Relaxed structures: In2AlSe4

In In2AlSe4, every Se atom was replaced by S or Te. Each began in the structure of In2AlSe4, and the atoms and the lattice relaxed within its symmetry.

In2AlSe4 (I-4), unstable to distortion according to a learned potential, relaxed in PBEsol (VASP):
{"group": "I-4", "cell": {"a": 6.06, "c": 10.817}, "sites": [["Al", "2d", 0, 0.5, 0.75], ["In", "2a", 0, 0, 0], ["In", "2c", 0, 0.5, 0.25], ["Se", "8g", 0.206, 0.262, 0.6145]]}

In2AlSe4 (I-4), unstable to distortion according to a learned potential, relaxed in MS-B86bl (VASP):
{"group": "I-4", "cell": {"a": 6.194, "c": 11.202}, "sites": [["Al", "2d", 0, 0.5, 0.75], ["In", "2a", 0, 0, 0], ["In", "2c", 0, 0.5, 0.25], ["Se", "8g", 0.2149, 0.2742, 0.6201]]}

In2AlS4 (I-4), unstable to distortion according to a learned potential, relaxed in PBEsol (VASP):
{"group": "I-4", "cell": {"a": 5.85, "c": 10.251}, "sites": [["Al", "2d", 0, 0.5, 0.75], ["In", "2a", 0, 0, 0], ["In", "2c", 0, 0.5, 0.25], ["S", "8g", 0.2105, 0.272, 0.618]]}

In2AlS4 (I-4), unstable to distortion according to a learned potential, relaxed in MS-B86bl (VASP):
{"group": "I-4", "cell": {"a": 5.947, "c": 10.697}, "sites": [["Al", "2d", 0, 0.5, 0.75], ["In", "2a", 0, 0, 0], ["In", "2c", 0, 0.5, 0.25], ["S", "8g", 0.2167, 0.7178, 0.8767]]}

In2AlTe4 (I-4), unstable to distortion according to a learned potential, relaxed in r2SCAN (VASP):
{"group": "I-4", "cell": {"a": 6.559, "c": 11.883}, "sites": [["Al", "2d", 0, 0.5, 0.75], ["In", "2a", 0, 0, 0], ["In", "2c", 0, 0.5, 0.25], ["Te", "8g", 0.2087, 0.2611, 0.615]]}

In2AlTe4 (I-4), unstable to distortion according to a learned potential, relaxed in PBEsol (VASP):
{"group": "I-4", "cell": {"a": 6.396, "c": 11.845}, "sites": [["Al", "2d", 0, 0.5, 0.75], ["In", "2a", 0, 0, 0], ["In", "2c", 0, 0.5, 0.25], ["Te", "8g", 0.2008, 0.2502, 0.6112]]}

In2AlTe4 (I-4), unstable to distortion according to a learned potential, relaxed in MS-B86bl (VASP):
{"group": "I-4", "cell": {"a": 6.613, "c": 12.11}, "sites": [["Al", "2d", 0, 0.5, 0.75], ["In", "2a", 0, 0, 0], ["In", "2c", 0, 0.5, 0.25], ["Te", "8g", 0.2133, 0.2652, 0.617]]}

In2AlS4 (I-4), held on the lattice of In2AlSe4, relaxed in r2SCAN (VASP):
{"group": "I-4", "cell": {"a": 6.134, "c": 10.911}, "sites": [["Al", "2d", 0, 0.5, 0.75], ["In", "2a", 0, 0, 0], ["In", "2c", 0, 0.5, 0.25], ["S", "8g", 0.203, 0.7292, 0.8707]]}

In2AlS4 (I-4), held on the lattice of In2AlSe4, relaxed in PBEsol (VASP):
{"group": "I-4", "cell": {"a": 6.06, "c": 10.816}, "sites": [["Al", "2d", 0, 0.5, 0.75], ["In", "2a", 0, 0, 0], ["In", "2c", 0, 0.5, 0.25], ["S", "8g", 0.2099, 0.7269, 0.8727]]}

In2AlS4 (I-4), held on the lattice of In2AlSe4, relaxed in MS-B86bl (VASP):
{"group": "I-4", "cell": {"a": 6.193, "c": 11.205}, "sites": [["Al", "2d", 0, 0.5, 0.75], ["In", "2a", 0, 0, 0], ["In", "2c", 0, 0.5, 0.25], ["S", "8g", 0.1979, 0.7323, 0.8688]]}
